Relaxed structures: Ba2BiTaO6

In Ba2BiTaO6, every O atom was replaced by S or Se. Each began in the structure of Ba2BiTaO6, and the atoms and the lattice relaxed within its symmetry.

Ba2BiTaSe6 (Fm-3m), unstable to distortion according to a learned potential, relaxed in PBE (Quantum ESPRESSO):
{"group": "Fm-3m", "cell": {"a": 10.744}, "sites": [["Ba", "8c", 0.25, 0.25, 0.25], ["Bi", "4a", 0, 0, 0], ["Se", "24e", 0, 0, 0.2622], ["Ta", "4b", 0, 0, 0.5]]}
